Relaxed structures: AcLaTl2Te3Se

The Te and Se atoms of AcLaTl2Te3Se were arranged in different patterns on the sites that they share. All patterns used one cell of 16 atoms with 8 of these sites, and the atoms and the lattice relaxed.

AcLaTl2Te3Se (Cm), Cm order with 50% unlike pairs, relaxed in PBEsol:
{"group": "Cm", "cell": {"a": 15.922, "b": 9.199, "c": 9.497, "beta": 123.59}, "sites": [["Ac", "4b", 0.2509, 0.2497, 0.4977], ["La", "2a", 0.0013, 0, 0.5001], ["La", "2a", 0.0034, 0.5, 0.5043], ["Se", "2a", 0.2312, 0.5, 0.6976], ["Se", "2a", 0.2762, 0, 0.3034], ["Te", "2a", 0.242, 0, 0.7345], ["Te", "2a", 0.2602, 0.5, 0.2615], ["Te", "4b", 0.0033, 0.2497, 0.2683], ["Te", "4b", 0.4985, 0.2527, 0.7339], ["Tl", "2a", 0.0006, 0.5, 0.9999], ["Tl", "2a", 0.4774, 0.5, 0.9777], ["Tl", "4b", 0.2512, 0.238, 0.0106]]}

AcLaTl2Te3Se (Cm), Cm order with 50% unlike pairs, relaxed in r2SCAN:
{"group": "Cm", "cell": {"a": 16.22, "b": 9.371, "c": 9.692, "beta": 123.53}, "sites": [["Ac", "4b", 0.2509, 0.2496, 0.4975], ["La", "2a", 0.0015, 0, 0.5001], ["La", "2a", 0.0036, 0.5, 0.5045], ["Se", "2a", 0.2299, 0.5, 0.6921], ["Se", "2a", 0.278, 0, 0.3084], ["Te", "2a", 0.2409, 0, 0.7305], ["Te", "2a", 0.2615, 0.5, 0.2651], ["Te", "4b", 0.0048, 0.2495, 0.2719], ["Te", "4b", 0.4972, 0.2529, 0.7303], ["Tl", "2a", 0.0007, 0.5, 0.9998], ["Tl", "2a", 0.4753, 0.5, 0.9758], ["Tl", "4b", 0.2514, 0.2365, 0.0121]]}

AcLaTl2Te3Se (C2/m), Cm order with 42% unlike pairs, relaxed in PBEsol:
{"group": "C2/m", "cell": {"a": 15.932, "b": 9.183, "c": 9.537, "beta": 124.23}, "sites": [["Ac", "4i", 0.2459, 0.5, 0.9958], ["La", "4g", 0, 0.2605, 0], ["Se", "4i", 0.0141, 0.5, 0.8031], ["Te", "4i", 0.0015, 0, 0.7661], ["Te", "8j", 0.2425, 0.2503, 0.2366], ["Tl", "4h", 0, 0.2542, 0.5], ["Tl", "4i", 0.2422, 0.5, 0.4928]]}

AcLaTl2Te3Se (C2/m), Cm order with 42% unlike pairs, relaxed in r2SCAN:
{"group": "C2/m", "cell": {"a": 16.228, "b": 9.36, "c": 9.731, "beta": 124.14}, "sites": [["Ac", "4i", 0.246, 0.5, 0.4964], ["La", "4h", 0, 0.2614, 0.5], ["Se", "4i", 0.016, 0.5, 0.308], ["Te", "4i", 0.0031, 0, 0.2699], ["Te", "8j", 0.2415, 0.2499, 0.7327], ["Tl", "4g", 0, 0.2525, 0], ["Tl", "4i", 0.2434, 0.5, 0.9943]]}

AcLaTl2Te3Se (P1), relaxed in PBEsol:
16
Lattice="-7.9623 -4.5956 -0.0007 7.9617 -4.5946 0.0043 -2.6498 4.5919 7.8677" pbc="T T T"
Tl -0.029 -4.524 0.002
Tl -3.98 -2.309 0.028
Tl 3.96 -2.283 0.04
Te -2.61 -4.585 2.127
Te -6.678 -2.298 2.085
Te 1.276 -2.3 2.123
Te -2.602 -0.015 2.123
La -1.351 -6.846 4.009
La -1.301 -2.351 3.999
Ac -5.328 0.032 4.044
Ac 2.68 -0.035 4.004
Se -0.073 -4.601 5.51
Se 4.059 -2.292 5.545
Te -3.912 -2.306 5.846
Te -0.061 0.002 5.789
Tl -2.603 4.524 7.824

AcLaTl2Te3Se (P1), relaxed in r2SCAN:
16
Lattice="-8.1116 -4.6822 -0.0006 8.1105 -4.6803 0.0038 -2.6994 4.6781 8.0408" pbc="T T T"
Tl -0.026 -4.614 0.005
Tl 4.039 -2.333 0.048
Tl -4.06 -2.343 0.056
Te -2.664 -4.669 2.2
Te -6.797 -2.345 2.164
Te 1.302 -2.34 2.198
Te -2.654 -0.018 2.198
La -1.379 -6.97 4.094
La -1.323 -2.4 4.086
Ac -5.429 0.035 4.125
Ac 2.731 -0.04 4.092
Se -0.072 -4.688 5.588
Se 4.133 -2.337 5.621
Te -3.991 -2.348 5.94
Te -0.059 0.002 5.884
Tl -2.656 4.617 8.011
